Crystal record: Rb3MnFe2F9 (P4/mmm)

The starting structure is that of K3MgCu2F9 (P4/mmm), with Cu replaced by Fe, K replaced by Rb, and Mg replaced by Mn.

VASP relaxed the atoms and the lattice in PBE+U, with PBE PAW potentials (F, Mn_pv, Fe_pv, Rb_sv), a 520 eV cutoff, Gaussian smearing of 0.05 eV, U = 3.9 eV on Mn d, U = 5.3 eV on Fe d and 5×5×2 k-points along the computed cell's own vectors. r2SCAN was run once at that geometry, with no U, from the same starting spins. The spins are collinear and spin–orbit coupling is left out, so no moment has an orbital part. An atom's moment is the part within a sphere round it, so the atoms' moments needn't add up to the cell's. In a test, such moments on V to Ni lay typically 0.2 to 0.4 μB from measured ordered moments. In a test, a search of spin orders like the one below ended with antiparallel spins for three in four known antiferromagnets, and with parallel ones for seven in eight ferromagnets.

Computing times, on virtual CPUs of a shared Intel Xeon server
Method | k-points | Work | Runs | Total CPU time
PBE+U (VASP) | 5×5×2 | 1 cell of 15 atoms, relaxed | 7 | 74 min
r2SCAN (VASP) | 5×5×2 | 1 cell of 15 atoms, fixed geometry | 1 | 63 min
A total includes any relaxation, mostly from another method's geometry, and further runs for band edges, spin states, other properties or references, whose cells and meshes can differ.

The PBE+U formation energy is against the pure elements, each relaxed by the same method but with no U on Mn or Fe. It includes the fitted corrections of Wang et al. (2021) that the Materials Project uses: −0.462 eV for each F, −1.668 eV for each Mn and −2.256 eV for each Fe. In a test on known compounds, such values lay typically 0.05 eV per atom from measured enthalpies, and over 0.18 in one case of ten. It doesn't show whether the crystal is stable against other compounds.

The crystal is tetragonal (P4/mmm). Its 15-atom cell in POSCAR format:
Rb3MnFe2F9
1.0
4.3033 0 0
0 4.3033 0
0 0 12.6008
F Mn Fe Rb
9 1 2 3
Direct
0.5 0 0
0.5 0 0.3357
0.5 0 0.6643
0.5 0.5 0.8278
0.5 0.5 0.1722
0.5 0.5 0.5
0 0.5 0
0 0.5 0.3357
0 0.5 0.6643
0.5 0.5 0
0.5 0.5 0.3356
0.5 0.5 0.6644
0 0 0.8275
0 0 0.1725
0 0 0.5

Spin moments in μB, in the same order of atoms:
PBE+U: 0.04 0.03 −0.03 −0.01 0.04 0.00 0.04 0.03 −0.03 4.68 3.79 −3.78 0.00 0.00 0.00
r2SCAN: 0.05 0.05 −0.05 −0.02 0.07 0.00 0.05 0.05 −0.05 4.63 3.71 −3.70 0.00 0.00 0.00

Property | Method and value
Net spin moment of the 15-atom cell | PBE+U gives 5.00 μB, r2SCAN gives 5.01 μB
Formation energy | PBE+U gives −2.871 eV/atom
Volume | PBE+U gives 15.56 Å³ per atom

In PBE+U the state given has antiparallel spins that don't cancel, and a gap at the computed k-points. Its spins started with sizes of 5 μB on Mn and 5 μB on Fe. The crystal was first relaxed from a start with parallel spins, and two other patterns of signs were then tried at that geometry. The lower lay 6 meV per atom of Fe or Mn below the first state, so it was relaxed in its turn and is the one given. The first had parallel spins, with a net moment of 13.00 μB for this cell. So small a difference leaves the true order open. The relaxation kept the symmetry of the atoms and their starting spins. Any distortions of under 0.02 Å were then averaged out.